Relaxed structures: HfZrS3Se

One point defect at a time was put into HfZrS3Se: S vacancy (site 1 of 3); S vacancy (site 2 of 3); O interstitial. The perfect cell has 24 atoms. Its lattice was held, and the atoms relaxed.

HfZrS3Se (P3m1), relaxed in r2SCAN+D3(BJ) (VASP):
{"group": "P3m1", "cell": {"a": 3.673, "c": 11.887}, "sites": [["Hf", "1c", "2/3", "1/3", 0.9974], ["S", "1a", 0, 0, 0.8788], ["S", "1b", "1/3", "2/3", 0.116], ["S", "1b", "1/3", "2/3", 0.6279], ["Se", "1a", 0, 0, 0.371], ["Zr", "1c", "2/3", "1/3", 0.5089]]}

A neutral S vacancy (site 1 of 3) in HfZrS3Se (P3m1), 24-atom cell, spin-polarized, relaxed in r2SCAN+D3(BJ) (VASP):
{"group": "P3m1", "cell": {"a": 7.345, "c": 11.887}, "sites": [["Hf", "1b", "1/3", "2/3", 0.0012], ["Hf", "3d", 0.3445, 0.1722, 0.994], ["S", "1a", 0, 0, 0.6282], ["S", "1c", "2/3", "1/3", 0.8733], ["S", "3d", 0.0016, 0.5008, 0.6275], ["S", "3d", 0.1654, 0.3308, 0.8828], ["S", "3d", 0.5019, 0.0039, 0.1172], ["Se", "1c", "2/3", "1/3", 0.3711], ["Se", "3d", 0.1657, 0.3314, 0.3695], ["Zr", "1b", "1/3", "2/3", 0.506], ["Zr", "3d", 0.3335, 0.1667, 0.5088]]}

A neutral S vacancy (site 1 of 3) in HfZrS3Se (P3m1), 24-atom cell, spin-polarized, relaxed in PBE+D3(BJ) (VASP):
{"group": "P3m1", "cell": {"a": 7.284, "c": 11.652}, "sites": [["Hf", "1b", "1/3", "2/3", 0.9999], ["Hf", "3d", 0.3441, 0.1721, 0.9956], ["S", "1a", 0, 0, 0.6325], ["S", "1c", "2/3", "1/3", 0.8698], ["S", "3d", 0.0025, 0.5013, 0.6313], ["S", "3d", 0.1648, 0.3295, 0.8785], ["S", "3d", 0.5016, 0.0031, 0.1222], ["Se", "1c", "2/3", "1/3", 0.3669], ["Se", "3d", 0.1651, 0.3302, 0.3646], ["Zr", "1b", "1/3", "2/3", 0.5051], ["Zr", "3d", 0.3336, 0.1668, 0.5095]]}

A neutral S vacancy (site 2 of 3) in HfZrS3Se (P3m1), 24-atom cell, spin-polarized, relaxed in r2SCAN+D3(BJ) (VASP):
{"group": "P3m1", "cell": {"a": 7.345, "c": 11.887}, "sites": [["Hf", "1c", "2/3", "1/3", 0.9942], ["Hf", "3d", 0.1727, 0.3453, 0], ["S", "1b", "1/3", "2/3", 0.1222], ["S", "1b", "1/3", "2/3", 0.6281], ["S", "3d", 0.0033, 0.5017, 0.8776], ["S", "3d", 0.3295, 0.1648, 0.1115], ["S", "3d", 0.3316, 0.1658, 0.6298], ["Se", "1a", 0, 0, 0.3709], ["Se", "3d", 0.5009, 0.0017, 0.3717], ["Zr", "1c", "2/3", "1/3", 0.5118], ["Zr", "3d", 0.1667, 0.3334, 0.5089]]}

A neutral O interstitial in HfZrS3Se (P3m1), 24-atom cell, relaxed in r2SCAN+D3(BJ) (VASP):
25
Lattice="0 6.3611 3.6726 0 -6.3611 3.6726 11.8872 0 0" pbc="T T T"
Se 4.424 0.007 0.012
S 10.491 0.101 0.175
Se 4.394 -3.175 1.846
S 10.389 3.109 1.84
S 10.524 -3.167 1.859
Hf 0.158 -1.127 1.932
Zr 6.064 -1.037 1.856
S 1.452 1.077 1.866
S 7.471 1.072 1.856
Se 4.433 3.195 1.858
S 2.071 -2.464 3.076
S 1.321 4.26 3.519
S 10.389 0.039 3.613
Hf 11.815 2.107 3.649
Zr 6.064 -4.236 3.702
Hf 0.158 -4.124 3.663
S 7.471 -2.117 3.679
Se 4.433 0.011 3.696
Zr 6.076 2.119 3.669
S 7.473 4.245 3.706
O 0.552 -1.986 3.906
S 1.321 0.917 5.449
Zr 6.079 -1.05 5.527
S 7.473 1.087 5.529
Hf 11.58 -0.984 5.641

A neutral O interstitial in HfZrS3Se (P3m1), 24-atom cell, relaxed in PBE+D3(BJ) (VASP):
25
Lattice="0 6.3079 3.6419 0 -6.3079 3.6419 11.6524 0 0" pbc="T T T"
Se 4.286 0.002 0.004
S 10.23 0.117 0.203
Zr 5.956 -1.029 1.831
S 7.375 1.06 1.836
S 10.127 3.08 1.837
Se 4.292 3.166 1.829
S 10.259 -3.136 1.853
Hf 0.164 -1.113 1.931
S 1.476 1.076 1.863
S 2.113 -2.463 3.018
S 1.341 4.234 3.488
Hf 0.164 -4.079 3.643
S 7.374 -2.105 3.637
S 10.127 0.051 3.586
Zr 5.961 2.091 3.622
Hf 11.579 2.099 3.636
Zr 5.956 -4.208 3.666
Se 4.292 0.001 3.656
S 7.371 4.199 3.67
O 0.539 -1.958 3.893
S 1.341 0.904 5.411
Zr 5.964 -1.047 5.471
S 7.371 1.079 5.472
Se 4.251 3.151 5.458
Hf 11.325 -0.968 5.607
